Relaxed structures: W4SeTe7

Shear strain was applied to W4SeTe7 between [001] and [010]. The strain is the decrease of the right angle between them, in hundredths of a radian. Indices refer to the conventional cell of the ordered crystal (Pm). Only the atoms relaxed in the strained cells.

W4SeTe7 (Pm), +1.12% shear strain between [001] and [010], relaxed in PBE+D3(BJ) (VASP):
12
Lattice="-0.2039 -0.0011 -6.1938 0.0194 3.4601 0 13.5314 0.0758 0.0015" pbc="T T T"
W 6.681 1.764 -5.897
Te 8.697 3.485 -5.296
Te 12.063 1.814 -4.945
Te 4.559 1.771 -4.18
Te 1.471 3.462 -4.14
W 6.575 3.493 -3.605
W -0.025 1.735 -2.541
Te 8.231 1.759 -2.165
Te 11.52 0.089 -1.868
Se 5.49 0.04 -1.131
Te 2.255 1.725 -1.038
W 0.258 0.004 -0.349

W4SeTe7 (Pm), +2.25% shear strain between [001] and [010], relaxed in PBE+D3(BJ) (VASP):
12
Lattice="-0.2039 -0.0023 -6.1938 0.0389 3.4601 0 13.5314 0.1522 0.0015" pbc="T T T"
W 6.688 1.798 -5.9
Te 8.713 3.51 -5.299
Te 12.076 1.899 -4.941
Te 4.567 1.811 -4.183
Te 1.491 3.463 -4.136
W 6.592 3.525 -3.608
W -0.013 1.74 -2.537
Te 8.238 1.788 -2.169
Te 11.522 0.179 -1.865
Se 5.489 0.079 -1.135
Te 2.268 1.72 -1.035
W 0.261 0.009 -0.346

W4SeTe7 (Pm), +3.38% shear strain between [001] and [010], relaxed in PBE+D3(BJ) (VASP):
12
Lattice="-0.2039 -0.0034 -6.1938 0.0585 3.4601 0 13.5314 0.2287 0.0015" pbc="T T T"
W 6.691 1.827 -5.937
Te 8.725 3.529 -5.335
Te 12.092 1.989 -4.906
Te 4.571 1.847 -4.216
Te 1.514 3.47 -4.099
W 6.606 3.552 -3.643
W 0.003 1.751 -2.501
Te 8.242 1.811 -2.205
Te 11.53 0.275 -1.83
Se 5.484 0.114 -1.171
Te 2.284 1.72 -1.002
W 0.268 0.019 -0.31
